Crystal record: SnGe3Se4 (C2/m)

SnGe3Se4 was built from SnGe3Te4 (C2/m; itself made from GeTe by substitution) by replacing Te by Se.

VASP relaxed the cell in r2SCAN, with PBE PAW potentials (Ge_d, Se, Sn_d), a 500 eV cutoff, Gaussian smearing of 0.02 eV. That geometry also served for the hybrid PBE0 (PySCF). A copy was also relaxed with PBEsol (GPAW) and the machine-learned potential PET-MAD-S 1.6.

Computing times, on virtual CPUs of a shared server
Method | k-points | One run
r2SCAN (VASP) | 6×6×3 | not given
r2SCAN (GPAW) | 6×6×3 | 5.1 min on 2 CPUs
PBEsol (GPAW) | 6×6×3 | 2.1 min on 2 CPUs
LAK (VASP) | 6×6×3 | not given
PBE0 (PySCF) | 3×3×2 | not given
PET-MAD-S 1.6 | n/a | under 1 s on 1 CPU
One run is the wall time to compute the 8-atom cell from scratch, at fixed geometry with those k-points, plus any analysis of its bands, orbitals and charges, which differs between methods.

A machine-learned potential finds that this structure, once disturbed, distorts and gains at least 18 meV per atom. A review of the runs doubts the band gap from PBE0 (PySCF), as the k-points may have missed a band edge, or a crossing of bands.

data_SnGe3Se4
_symmetry_space_group_name_H-M 'C2/m'
_symmetry_Int_Tables_number 12
_cell_length_a 13.397
_cell_length_b 4.043
_cell_length_c 7.077
_cell_angle_alpha 90
_cell_angle_beta 100.33
_cell_angle_gamma 90
loop_
_atom_site_label
_atom_site_fract_x
_atom_site_fract_y
_atom_site_fract_z
Ge1 0 0.5 0.5
Ge2 0.2432 0 0.7372
Sn1 0 0 0
Se1 0.1264 0 0.388
Se2 0.3696 0 0.1381

Sn has 6 Se at 2.95 to 2.96 Å; Ge has 6 Se at 2.68 to 3.03 Å.

Property | Method and value
Band gap (eV) | r2SCAN gives 0.00, PBE0 gives 0.68
Formation energy (eV/atom) | r2SCAN gives −0.199, PBEsol gives −0.291, PET-MAD-S 1.6 gives −0.202
Volume per atom (Å³) | r2SCAN gives 23.56, PBEsol gives 22.63, PET-MAD-S 1.6 gives 23.79
Bulk modulus (GPa) | PET-MAD-S 1.6 gives 51

It has no band gap in r2SCAN. GLLB-SC in the program GPAW has no result, as it needs a gap in the underlying bands, and they have none.

At 0 K, PET-MAD-S 1.6 finds it unstable, with imaginary vibration at the zone centre (down to 86i cm⁻¹).